Relaxed structures: ZnWO4

One point defect at a time was put into ZnWO4: O vacancy (3-fold site); O vacancy (2-fold site); W interstitial. The perfect cell has 24 atoms. Its lattice was held, and the atoms relaxed.

ZnWO4 (P2/c), relaxed in PBEsol:
{"group": "P2/c", "cell": {"a": 4.665, "b": 5.715, "c": 4.908, "beta": 90.58}, "sites": [["O", "4g", 0.217, 0.1057, 0.9348], ["O", "4g", 0.2574, 0.3761, 0.403], ["W", "2e", 0, 0.1814, 0.25], ["Zn", "2f", 0.5, 0.3221, 0.75]]}

A neutral O vacancy (3-fold site) in ZnWO4 (P2/c), 24-atom cell, relaxed in PBEsol:
23
Lattice="-4.6147 0 -4.9078 4.7153 0 -4.9074 -4.665 -5.7153 -0.0002" pbc="T T T"
W 0.059 -1.041 -8.59
O -3.436 -2.083 -7.771
O -3.523 -5.101 -7.711
O -0.948 -0.564 -7.04
O -1.156 -3.565 -6.887
W -4.509 -4.661 -6.212
Zn -2.254 -1.846 -6.162
O 1.259 -3.558 -5.368
O -3.452 -3.56 -5.299
O -3.61 -0.587 -5.211
O 0.982 -0.534 -5.211
O -0.991 -5.09 -4.554
O -5.838 -2.145 -4.436
O -1.2 -2.071 -4.434
Zn -6.521 -4.342 -4.02
Zn -2.308 -3.856 -3.625
W 0.016 -1.011 -3.635
O -3.462 -2.135 -2.9
O -3.692 -5.075 -2.777
O -1.056 -0.571 -2.121
O -1.179 -3.566 -1.943
W -4.682 -4.646 -1.191
Zn -2.356 -1.863 -1.191

A neutral O vacancy (2-fold site) in ZnWO4 (P2/c), 24-atom cell, spin-polarized, relaxed in PBEsol:
23
Lattice="-4.6147 0 -4.9078 4.7153 0 -4.9074 -4.665 -5.7153 -0.0002" pbc="T T T"
Zn -2.298 -3.873 -8.631
W -0.013 -1.048 -8.536
O -3.36 -2.174 -7.837
O -3.567 -5.115 -7.671
O -0.978 -0.639 -6.987
W -4.573 -4.665 -6.124
Zn -2.325 -1.838 -6.084
O 1.23 -3.464 -5.474
O -3.341 -3.547 -5.425
O -3.636 -0.619 -5.211
O 1.08 -0.586 -5.246
O -5.635 -5.082 -4.588
O -0.956 -5.137 -4.521
O -1.136 -2.134 -4.458
O -5.861 -2.214 -4.396
Zn -2.275 -3.861 -3.681
W 0.066 -1.006 -3.683
O -3.459 -2.141 -2.955
O -3.613 -5.122 -2.848
O -0.985 -0.584 -2.143
O -1.158 -3.566 -1.975
Zn -2.321 -1.815 -1.272
W -4.529 -4.786 -1.154

A neutral W interstitial in ZnWO4 (P2/c), 24-atom cell, relaxed in PBEsol:
25
Lattice="-4.6147 0 -4.9078 4.7153 0 -4.9074 -4.665 -5.7153 -0.0002" pbc="T T T"
O -1.23 -2.175 -9.171
W -2.526 -3.558 -8.63
W -0.058 -0.691 -8.327
O -3.441 -4.971 -7.732
O -1.263 -3.714 -6.995
O -1.258 -0.776 -6.831
W -4.699 -5.046 -6.135
Zn -2.655 -1.988 -6.046
O 1.16 -0.815 -5.42
O -3.457 -3.699 -5.328
O 1.052 -3.705 -5.253
O -3.775 -0.618 -5.229
O -1.104 -5.176 -4.526
O -5.936 -4.939 -4.471
O -1.251 -2.093 -4.516
W -0.115 -0.825 -3.959
Zn -2.025 -3.737 -3.676
Zn -4.477 -3.429 -3.72
O 1.089 -2.117 -3.004
O -3.677 -5.107 -2.892
O -3.513 -1.99 -2.882
O -1.054 -0.67 -2.179
O -1.222 -3.652 -1.944
W -4.795 -4.961 -1.274
Zn -2.173 -2.007 -1.325
